Crystal record: TiMoCo4 (P-6m2)

The starting structure is that of NbCo2 (P6_3/mmc), with Nb replaced by equal parts of Ti and Mo in one ordered arrangement.

We optimised the atoms and lattice with plane-wave PBE in VASP, keeping the symmetry. For comparison we relaxed it with the machine-learned potential SevenNet-l3i5.

Computing times, on virtual CPUs of a shared server
Method | k-points | One run
PBE (VASP) | 8×8×5 | 3.4 min on 6 CPUs
SevenNet-l3i5 | n/a | 1.3 s on 1 CPU
One run is the wall time to compute the 12-atom cell from scratch, at fixed geometry with those k-points, plus any analysis of its bands, orbitals and charges, which differs between methods.

The density of states is a broadened average over interpolated bands, and can be 20% or more from the value at the Fermi level itself. The spins were started parallel, and another order may lie lower. The k-mesh alone can make changes of about 3% in the density of states, so its trend here is hardly resolved.

The crystal is hexagonal (P-6m2). Its primitive cell in extended XYZ format, in Å:
12
Lattice="0 4.0786 2.3548 0 -4.0786 2.3548 7.5952 0 0" pbc="T T T"
Ti 1.462 0 0
Ti 6.133 0 0
Co 1.879 1.36 2.355
Co 5.717 1.36 2.355
Co 0 -0.032 2.355
Co 0 -2.023 3.504
Co 0 -2.023 1.205
Co 3.798 2.739 2.355
Co 3.798 0.67 3.55
Co 3.798 0.67 1.16
Mo 2.458 -1.36 2.355
Mo 5.138 -1.36 2.355

Property | Method and value
Formation energy (eV/atom) | PBE gives −0.134, SevenNet-l3i5 gives −0.223
Spin moment per atom (μB) | PBE gives 0.43
Volume per atom (Å³) | PBE gives 12.16, SevenNet-l3i5 gives 12.22
Bulk modulus (GPa) | SevenNet-l3i5 gives 208
Density of states within 0.4 eV of E_F (states/eV per atom) | PBE gives 1.54

It has no band gap in PBE, and the states at the Fermi level are mainly Co d. Local-orbital LDA in the program GPAW disagrees on the spin moment per atom, giving 0.26 μB.

At 0 K, SevenNet-l3i5 finds no imaginary vibration in a supercell of 48 atoms.